Relaxed structures: NaLaTi2O6

Biaxial strain was applied to NaLaTi2O6 in the (001) plane. Positive strain is tensile. The atoms and the rest of the lattice relaxed, so that the only stress is the imposed one.

NaLaTi2O6 (I-42m), relaxed in MS2 (VASP):
{"group": "I-42m", "cell": {"a": 5.426, "c": 7.823}, "sites": [["La", "2b", 0, 0, 0.5], ["Na", "2a", 0, 0, 0], ["O", "4c", 0, 0.5, 0], ["O", "8i", 0.2008, 0.2008, 0.2531], ["Ti", "4d", 0, 0.5, 0.25]]}

NaLaTi2O6 (I-42m), -2.4% biaxial strain in the (001) plane, relaxed in PBEsol (VASP):
{"group": "I-42m", "cell": {"a": 5.275, "c": 7.938}, "sites": [["La", "2b", 0, 0, 0.5], ["Na", "2a", 0, 0, 0], ["O", "4c", 0, 0.5, 0], ["O", "8i", 0.1935, 0.1935, 0.2522], ["Ti", "4d", 0, 0.5, 0.25]]}

NaLaTi2O6 (I-42m), -2.4% biaxial strain in the (001) plane, relaxed in MS2 (VASP):
{"group": "I-42m", "cell": {"a": 5.296, "c": 7.951}, "sites": [["La", "2b", 0, 0, 0.5], ["Na", "2a", 0, 0, 0], ["O", "4c", 0, 0.5, 0], ["O", "8i", 0.1929, 0.1929, 0.2512], ["Ti", "4d", 0, 0.5, 0.25]]}

NaLaTi2O6 (I-42m), -1.2% biaxial strain in the (001) plane, relaxed in PBEsol (VASP):
{"group": "I-42m", "cell": {"a": 5.34, "c": 7.865}, "sites": [["La", "2b", 0, 0, 0.5], ["Na", "2a", 0, 0, 0], ["O", "4c", 0, 0.5, 0], ["O", "8i", 0.1976, 0.1976, 0.253], ["Ti", "4d", 0, 0.5, 0.25]]}

NaLaTi2O6 (I-42m), -1.2% biaxial strain in the (001) plane, relaxed in MS2 (VASP):
{"group": "I-42m", "cell": {"a": 5.361, "c": 7.885}, "sites": [["La", "2b", 0, 0, 0.5], ["Na", "2a", 0, 0, 0], ["O", "4c", 0, 0.5, 0], ["O", "8i", 0.197, 0.197, 0.2522], ["Ti", "4d", 0, 0.5, 0.25]]}

NaLaTi2O6 (I-42m), +1.2% biaxial strain in the (001) plane, relaxed in PBEsol (VASP):
{"group": "I-42m", "cell": {"a": 5.47, "c": 7.734}, "sites": [["La", "2b", 0, 0, 0.5], ["Na", "2a", 0, 0, 0], ["O", "4c", 0, 0.5, 0], ["O", "8i", 0.2049, 0.2049, 0.2546], ["Ti", "4d", 0, 0.5, 0.25]]}

NaLaTi2O6 (I-42m), +1.2% biaxial strain in the (001) plane, relaxed in MS2 (VASP):
{"group": "I-42m", "cell": {"a": 5.492, "c": 7.766}, "sites": [["La", "2b", 0, 0, 0.5], ["Na", "2a", 0, 0, 0], ["O", "4c", 0, 0.5, 0], ["O", "8i", 0.2042, 0.2042, 0.2539], ["Ti", "4d", 0, 0.5, 0.25]]}

NaLaTi2O6 (I-42m), +2.4% biaxial strain in the (001) plane, relaxed in PBEsol (VASP):
{"group": "I-42m", "cell": {"a": 5.535, "c": 7.678}, "sites": [["La", "2b", 0, 0, 0.5], ["Na", "2a", 0, 0, 0], ["O", "4c", 0, 0.5, 0], ["O", "8i", 0.2076, 0.2076, 0.2553], ["Ti", "4d", 0, 0.5, 0.25]]}

NaLaTi2O6 (I-42m), +2.4% biaxial strain in the (001) plane, relaxed in MS2 (VASP):
{"group": "I-42m", "cell": {"a": 5.557, "c": 7.713}, "sites": [["La", "2b", 0, 0, 0.5], ["Na", "2a", 0, 0, 0], ["O", "4c", 0, 0.5, 0], ["O", "8i", 0.2072, 0.2072, 0.2548], ["Ti", "4d", 0, 0.5, 0.25]]}

NaLaTi2O6 (I-42m), +2.4% biaxial strain in the (001) plane, other dimensions held, relaxed in PBEsol (VASP):
{"group": "I-42m", "cell": {"a": 5.535, "c": 7.797}, "sites": [["La", "2b", 0, 0, 0.5], ["Na", "2a", 0, 0, 0], ["O", "4c", 0, 0.5, 0], ["O", "8i", 0.207, 0.207, 0.2566], ["Ti", "4d", 0, 0.5, 0.25]]}

NaLaTi2O6 (I-42m), +2.4% biaxial strain in the (001) plane, other dimensions held, relaxed in MS2 (VASP):
{"group": "I-42m", "cell": {"a": 5.557, "c": 7.823}, "sites": [["La", "2b", 0, 0, 0.5], ["Na", "2a", 0, 0, 0], ["O", "4c", 0, 0.5, 0], ["O", "8i", 0.2066, 0.2066, 0.2559], ["Ti", "4d", 0, 0.5, 0.25]]}
